Y3Au2Ge4 (C2/m)

The starting structure is a calculated one from the Alexandria database (agm005595882).

Method
The geometry is from r2SCAN (VASP, 500 eV cutoff) under symmetry constraints. Values from PBEsol (GPAW) and the machine-learned potential PET-OMat-S follow a separate relaxation.

Computing times, on virtual CPUs of a shared Intel Xeon server
Method | k-points | One run
r2SCAN (VASP) | 8×8×4 | not given
r2SCAN (GPAW) | 8×8×4 | 3.8 min on 8 CPUs
PBEsol (GPAW) | 8×8×4 | 3.5 min on 4 CPUs
TM (VASP) | 8×8×4 | not given
PET-OMat-S | n/a | under 1 s on 1 CPU
One run is the wall time to compute the 9-atom cell from scratch, at fixed geometry with those k-points, plus any analysis of its bands, orbitals and charges, which differs between methods.

The density of states is a broadened average over interpolated bands, and can be 20% or more from the value at the Fermi level itself.

Properties
Formation energy (eV/atom): r2SCAN gives −0.840, PBEsol gives −0.817, PET-OMat-S gives −0.752
Volume per atom (Å³): r2SCAN gives 21.30, PBEsol gives 20.72, PET-OMat-S gives 21.62
Bulk modulus (GPa): PET-OMat-S gives 82
Density of states at E_F (states/eV per atom): r2SCAN gives 0.37, PBEsol gives 0.36
Highest phonon at Γ (cm⁻¹): PBEsol gives 257, PET-OMat-S gives 236

It has no band gap in r2SCAN.

Stability
At 0 K, PBEsol finds no imaginary vibration at the zone centre.

Structure
The crystal is monoclinic (C2/m). Its primitive cell in JSON:
{"lattice_angstrom": [[5.4046, -2.1865, 0.075], [5.4046, 2.1865, 0.075], [-1.9172, 0.0, 8.0837]], "species": ["Ge", "Ge", "Ge", "Ge", "Y", "Y", "Y", "Au", "Au"], "fractional": [[0.0455, 0.0455, 0.3772], [0.9545, 0.9545, 0.6228], [0.288, 0.288, 0.959], [0.712, 0.712, 0.041], [0.0, 0.0, 0.0], [0.335, 0.335, 0.33], [0.665, 0.665, 0.67], [0.3795, 0.3795, 0.71], [0.6205, 0.6205, 0.29]]}